Relaxed structures: Mg3CdO4

In Mg3CdO4, one Mg atom in 12 (site 2 of 2) was replaced by Na, Ca or Cu. All runs used one cell of 32 atoms, in which the atoms and the lattice relaxed.

Na substituting for Mg (site 2 of 2) in Mg3CdO4 (Pmn21), 1 in 12, spin-polarized, relaxed in r2SCAN:
32
Lattice="-0.0084 -5.8631 -5.2406 -0.0025 5.853 -5.2295 6.7941 -0.0016 -5.2279" pbc="T T T"
O 5.203 -2.072 -11.132
O 3.387 1.147 -11.077
O 6.578 0.814 -10.992
Mg 5.114 -3.905 -10.461
Mg 6.747 -1.063 -10.49
Cd 3.418 -0.977 -10.523
Mg 5.075 1.963 -10.493
Mg 6.781 4.857 -10.456
O 4.944 -3.833 -8.489
O -0.006 -1.17 -8.492
O 6.761 -1.154 -8.514
O 1.828 2.031 -8.499
O 4.982 2.023 -8.528
O 1.797 -3.857 -8.261
O 3.384 -0.956 -8.271
O 3.417 4.911 -8.267
Mg 5.075 -1.965 -7.855
Cd 6.768 0.946 -7.873
Cd -0.002 0.967 -7.946
Mg 3.412 1.018 -7.894
Mg 1.697 3.916 -7.897
Mg 5.09 3.873 -7.859
Mg 3.402 -4.861 -7.82
Mg 1.696 -1.956 -7.83
O 3.592 1.042 -5.952
O 1.576 4.056 -5.957
O 5.245 -2.029 -5.887
O 1.568 -2.001 -5.849
O 0.004 -4.897 -5.597
Mg 1.699 -3.884 -5.268
Cd 3.409 -0.98 -5.285
Na 1.674 1.945 -5.284

Na substituting for Mg (site 2 of 2) in Mg3CdO4 (Pmn21), 1 in 12, spin-polarized, relaxed in PBEsol:
32
Lattice="-0.0071 -5.8739 -5.2307 -0.0011 5.8661 -5.2222 6.8025 -0.0004 -5.221" pbc="T T T"
O 5.205 -2.069 -11.106
O 3.396 1.141 -11.054
O 6.594 0.826 -10.989
Cd 3.421 -0.978 -10.51
Mg 6.756 -1.049 -10.476
Mg 5.088 1.966 -10.48
Mg 5.121 -3.914 -10.447
Mg 6.791 4.878 -10.446
O 4.956 -3.841 -8.469
O -0.004 -1.161 -8.473
O 6.771 -1.142 -8.494
O 1.826 2.033 -8.487
O 4.996 2.025 -8.507
O 3.389 -0.96 -8.27
O 3.422 4.917 -8.266
O 1.797 -3.867 -8.226
Cd 0.002 0.972 -7.935
Mg 3.416 1.014 -7.887
Cd 6.777 0.952 -7.861
Mg 1.701 3.926 -7.889
Mg 5.098 3.886 -7.85
Mg 3.411 -4.88 -7.81
Mg 1.7 -1.954 -7.818
Mg 5.081 -1.965 -7.847
O 5.246 -2.029 -5.872
O 3.592 1.033 -5.937
O 1.585 4.063 -5.941
O 1.576 -1.998 -5.831
O 0.003 -4.903 -5.6
Mg 1.699 -3.893 -5.269
Cd 3.416 -0.984 -5.279
Na 1.678 1.948 -5.271

Na substituting for Mg (site 2 of 2) in Mg3CdO4 (Pmn21), 1 in 12, spin-polarized, relaxed in HSE06:
32
Lattice="-0.0052 -5.851 -5.2751 0.008 5.8516 -5.2759 6.802 0.008 -5.2771" pbc="T T T"
O 5.202 -2.056 -11.225
O 3.412 1.152 -11.184
O 6.556 0.798 -11.107
Mg 6.764 -1.148 -10.551
Cd 3.393 -0.973 -10.592
Mg 5.014 2.026 -10.558
Mg 5.095 -3.889 -10.538
Mg 6.803 4.85 -10.542
O 6.771 -1.127 -8.596
O 5.026 2.02 -8.608
O 1.872 2.052 -8.583
O 4.966 -3.82 -8.536
O 0.002 -1.144 -8.527
O 1.785 -3.861 -8.352
O 3.393 -0.954 -8.356
O 3.442 4.918 -8.357
Cd 0.039 0.994 -8.193
Mg 3.388 -4.842 -7.884
Mg 1.716 -1.972 -7.889
Mg 5.081 -1.941 -7.903
Mg 3.446 1.014 -7.947
Cd 6.795 0.956 -7.857
Mg 1.726 3.938 -7.944
Mg 5.096 3.878 -7.92
O 3.601 1.057 -6.021
O 1.567 4.062 -6.024
O 1.59 -1.992 -5.903
O 5.244 -2.01 -5.934
O 0.006 -4.877 -5.569
Mg 1.726 -3.871 -5.319
Cd 3.415 -0.936 -5.313
Na 1.74 1.993 -5.327

Ca substituting for Mg (site 2 of 2) in Mg3CdO4 (Pmn21), 1 in 12, relaxed in r2SCAN:
32
Lattice="-0.0037 -5.8532 -5.2924 0.0016 5.8421 -5.2803 6.7829 -0.0025 -5.2851" pbc="T T T"
Cd 6.745 0.931 -13.321
O 5.188 -2.072 -11.26
O 3.367 1.168 -11.184
O 6.587 0.817 -11.103
Mg 5.116 -3.903 -10.567
Mg 6.723 -1.064 -10.589
Cd 3.424 -0.949 -10.61
Mg 5.065 1.948 -10.592
O 4.922 -3.825 -8.601
O 0.01 -1.197 -8.598
O 6.753 -1.141 -8.613
O 4.982 2.015 -8.624
O 1.826 2.026 -8.522
O 1.8 -3.847 -8.44
O 3.385 -0.968 -8.361
O 3.425 4.923 -8.367
Mg 3.435 0.993 -7.983
Mg 1.706 3.946 -7.989
Mg 3.391 -4.834 -7.878
Mg 1.701 -1.964 -7.878
Mg 5.077 -1.973 -7.938
Cd 6.754 0.947 -7.895
Mg 5.086 3.864 -7.942
O 5.263 -2.042 -5.967
O 3.573 1.045 -6.027
O 1.581 4.033 -6.035
O 1.569 -1.995 -5.894
O 0.015 -4.883 -5.645
Ca 1.67 1.943 -5.37
Mg 1.688 -3.869 -5.257
Cd 3.445 -1.006 -5.328
Mg 0.001 4.861 -5.28

Ca substituting for Mg (site 2 of 2) in Mg3CdO4 (Pmn21), 1 in 12, relaxed in PBEsol:
32
Lattice="-0.004 -5.8552 -5.2927 0.0019 5.8456 -5.2822 6.7819 -0.0014 -5.2861" pbc="T T T"
Cd 6.748 0.938 -13.317
O 5.181 -2.065 -11.257
O 3.369 1.157 -11.185
O 6.6 0.832 -11.11
Mg 5.114 -3.906 -10.572
Mg 6.722 -1.053 -10.591
Cd 3.418 -0.953 -10.609
Mg 5.066 1.949 -10.593
Mg 6.782 4.869 -10.571
O 4.929 -3.83 -8.599
O 0.01 -1.183 -8.596
O 6.752 -1.129 -8.609
O 4.987 2.015 -8.62
O 1.821 2.024 -8.529
O 1.798 -3.848 -8.442
O 3.384 -0.971 -8.374
O 3.421 4.921 -8.379
Mg 3.432 0.987 -7.986
Mg 1.705 3.947 -7.991
Mg 3.393 -4.845 -7.881
Mg 1.701 -1.959 -7.881
Mg 5.076 -1.97 -7.94
Cd 6.757 0.952 -7.902
Mg 5.084 3.872 -7.944
O 5.253 -2.038 -5.962
O 3.56 1.04 -6.022
O 1.585 4.023 -6.029
O 1.573 -1.993 -5.892
O 0.014 -4.882 -5.666
Ca 1.673 1.943 -5.361
Mg 1.687 -3.874 -5.263
Cd 3.441 -1.005 -5.326

Ca substituting for Mg (site 2 of 2) in Mg3CdO4 (Pmn21), 1 in 12, relaxed in HSE06:
32
Lattice="-0.0033 -5.8501 -5.3022 0.0013 5.8411 -5.2923 6.7749 -0.0019 -5.296" pbc="T T T"
Cd 6.737 0.932 -13.341
O 5.176 -2.065 -11.282
O 3.365 1.166 -11.21
O 6.585 0.821 -11.129
Mg 5.111 -3.899 -10.59
Mg 6.715 -1.061 -10.609
Cd 3.416 -0.943 -10.628
Mg 5.06 1.949 -10.611
O 4.922 -3.826 -8.621
O 0.01 -1.189 -8.617
O 6.746 -1.135 -8.63
O 4.98 2.013 -8.641
O 1.795 -3.845 -8.453
O 1.818 2.023 -8.546
O 3.381 -0.966 -8.388
O 3.419 4.922 -8.394
Mg 5.072 -1.973 -7.954
Mg 3.429 0.994 -7.996
Mg 1.704 3.943 -8.003
Mg 5.079 3.864 -7.956
Mg 3.389 -4.831 -7.892
Mg 1.699 -1.962 -7.891
Cd 6.747 0.947 -7.909
O 5.251 -2.04 -5.979
O 3.564 1.042 -6.039
O 1.583 4.029 -6.048
O 1.572 -1.99 -5.907
O 0.014 -4.882 -5.669
Ca 1.67 1.946 -5.371
Mg 1.686 -3.866 -5.269
Cd 3.442 -1.002 -5.335
Mg 0.001 4.859 -5.293

Cu substituting for Mg (site 2 of 2) in Mg3CdO4 (Pmn21), 1 in 12, spin-polarized, relaxed in r2SCAN:
32
Lattice="-0.0019 -5.7188 -5.2369 0.0022 5.7731 -5.2965 6.7545 0.0295 -5.2669" pbc="T T T"
O 5.205 -1.898 -11.188
O 3.376 1.188 -11.207
O 6.709 1.019 -10.921
Cd 3.356 -0.922 -10.559
Mg 5.11 -3.734 -10.496
Mg 5.039 2.013 -10.534
O 0.007 -1.091 -8.551
O 1.821 2.016 -8.608
O 4.929 2.033 -8.57
O 4.951 -3.722 -8.533
O 3.385 4.85 -8.36
O 3.373 -0.878 -8.307
Mg 3.395 -4.715 -7.881
Mg 1.698 -1.906 -7.928
Mg 5.057 -1.872 -7.886
Cd 0.023 1.013 -7.913
Cd 6.739 0.994 -7.944
Mg 3.371 1.067 -7.904
Mg 1.701 3.854 -7.938
Mg 5.068 3.875 -7.918
O 1.555 3.778 -5.988
O 1.557 -1.946 -5.95
O 5.171 -1.925 -5.919
O 3.417 1.234 -5.917
O 0.001 -4.798 -5.668
Mg 1.68 -3.797 -5.274
Mg 0.009 -0.965 -5.256
Cd 3.354 -0.891 -5.298
Cu 1.682 1.852 -5.313
Mg 0.005 4.751 -5.291
O 0 -1.139 -3.293
O 1.822 1.94 -3.317

Cu substituting for Mg (site 2 of 2) in Mg3CdO4 (Pmn21), 1 in 12, spin-polarized, relaxed in PBEsol:
32
Lattice="-0.0001 -5.7146 -5.2321 0.0023 5.7788 -5.3026 6.7599 0.0335 -5.2687" pbc="T T T"
O 5.209 -1.88 -11.181
O 3.38 1.188 -11.213
O 6.717 1.043 -10.932
Cd 3.362 -0.911 -10.56
Mg 5.119 -3.724 -10.492
Mg 5.04 2.024 -10.537
O 1.818 2.019 -8.614
O 4.936 2.035 -8.566
O 4.964 -3.72 -8.524
O 0.009 -1.07 -8.546
O 3.388 4.848 -8.379
O 3.376 -0.875 -8.32
Mg 3.4 -4.719 -7.886
Mg 1.7 -1.899 -7.938
Mg 5.062 -1.861 -7.886
Cd 0.028 1.027 -7.908
Cd 6.74 1 -7.943
Mg 3.369 1.068 -7.902
Mg 1.704 3.861 -7.941
Mg 5.074 3.886 -7.922
O 1.565 -1.94 -5.954
O 1.565 3.78 -5.984
O 5.167 -1.913 -5.914
O 3.42 1.232 -5.908
O 0.002 -4.791 -5.676
Mg 1.682 -3.797 -5.277
Mg 0.018 -0.946 -5.256
Cd 3.352 -0.886 -5.297
Cu 1.684 1.852 -5.314
Mg 0.006 4.763 -5.296
O 0.003 -1.129 -3.289
O 1.814 1.929 -3.324

Cu substituting for Mg (site 2 of 2) in Mg3CdO4 (Pmn21), 1 in 12, spin-polarized, relaxed in HSE06:
32
Lattice="0 -5.7339 -5.2463 -0.0005 5.7833 -5.3005 6.7385 0.0244 -5.273" pbc="T T T"
O 5.186 -1.913 -11.204
O 3.367 1.184 -11.221
O 6.7 1.006 -10.949
Cd 3.355 -0.916 -10.572
Mg 5.089 -3.751 -10.514
Mg 5.034 2.006 -10.548
O 0.008 -1.096 -8.565
O 1.809 2.014 -8.61
O 4.921 2.026 -8.579
O 4.941 -3.738 -8.548
O 3.376 4.858 -8.377
O 3.365 -0.886 -8.328
Mg 3.386 -4.73 -7.892
Mg 1.694 -1.914 -7.93
Mg 5.046 -1.888 -7.898
Cd 0.014 1.003 -7.926
Cd 6.719 0.981 -7.946
Mg 3.361 1.059 -7.909
Mg 1.695 3.858 -7.946
Mg 5.053 3.872 -7.927
O 1.56 -1.955 -5.953
O 1.557 3.801 -5.996
O 5.162 -1.939 -5.929
O 3.398 1.213 -5.921
O 0 -4.809 -5.684
Mg 1.677 -3.805 -5.275
Mg 0.007 -0.97 -5.266
Cd 3.355 -0.903 -5.304
Cu 1.679 1.889 -5.29
Mg 0.004 4.765 -5.297
O -0.001 -1.135 -3.301
O 1.81 1.944 -3.32
